Relaxed structures: Ru4GeSi3

In Ru4GeSi3, one Ru atom in 16 (next to 1 Ge, 6 Ru and 6 Si) was replaced by Mn, Co or Ir. All runs used one cell of 32 atoms, in which the atoms and the lattice relaxed.

Mn substituting for Ru (next to 1 Ge, 6 Ru and 6 Si) in Ru4GeSi3 (R3), 1 in 16, spin-polarized, relaxed in PBE (Quantum ESPRESSO):
{"group": "R3", "cell": {"a": 13.41, "c": 8.326}, "sites": [["Ge", "3a", 0, 0, 0.3459], ["Ge", "9b", 0.1669, 0.3343, 0.6721], ["Mn", "3a", 0, 0, 0.633], ["Ru", "9b", 0.0004, 0.499, 0.6316], ["Ru", "9b", 0.0416, 0.7066, 0.4545], ["Ru", "9b", 0.0422, 0.2057, 0.4564], ["Ru", "9b", 0.1259, 0.0016, 0.1228], ["Ru", "9b", 0.1675, 0.4602, 0.4532], ["Si", "9b", 0.0247, 0.39, 0.8887], ["Si", "9b", 0.0257, 0.8906, 0.8876], ["Si", "9b", 0.0297, 0.8077, 0.2208], ["Si", "9b", 0.1921, 0.7198, 0.2193]]}

Co substituting for Ru (next to 1 Ge, 6 Ru and 6 Si) in Ru4GeSi3 (R3), 1 in 16, spin-polarized, relaxed in PBE (Quantum ESPRESSO):
{"group": "R3", "cell": {"a": 13.4, "c": 8.325}, "sites": [["Co", "3a", 0, 0, 0.6351], ["Ge", "3a", 0, 0, 0.3463], ["Ge", "9b", 0.1658, 0.3336, 0.6717], ["Ru", "9b", 0.0002, 0.4994, 0.631], ["Ru", "9b", 0.0415, 0.7073, 0.4558], ["Ru", "9b", 0.0421, 0.2048, 0.4537], ["Ru", "9b", 0.1259, 0.0017, 0.1226], ["Ru", "9b", 0.1673, 0.4604, 0.4542], ["Si", "9b", 0.0244, 0.3895, 0.8879], ["Si", "9b", 0.0256, 0.8899, 0.8877], ["Si", "9b", 0.0301, 0.8078, 0.2206], ["Si", "9b", 0.1922, 0.1397, 0.5542]]}

Ir substituting for Ru (next to 1 Ge, 6 Ru and 6 Si) in Ru4GeSi3 (R3), 1 in 16, relaxed in PBE (Quantum ESPRESSO):
{"group": "R3", "cell": {"a": 13.451, "c": 8.355}, "sites": [["Ge", "3a", 0, 0, 0.3367], ["Ge", "9b", 0.0002, 0.4997, 0.3386], ["Ir", "3a", 0, 0, 0.6321], ["Ru", "9b", 0.0414, 0.2073, 0.4541], ["Ru", "9b", 0.042, 0.7076, 0.4557], ["Ru", "9b", 0.1263, 0.0012, 0.1221], ["Ru", "9b", 0.1657, 0.4591, 0.4558], ["Ru", "9b", 0.1664, 0.833, 0.9643], ["Si", "9b", 0.0253, 0.8881, 0.8902], ["Si", "9b", 0.0258, 0.3886, 0.8874], ["Si", "9b", 0.0303, 0.8077, 0.2212], ["Si", "9b", 0.1918, 0.7245, 0.2211]]}
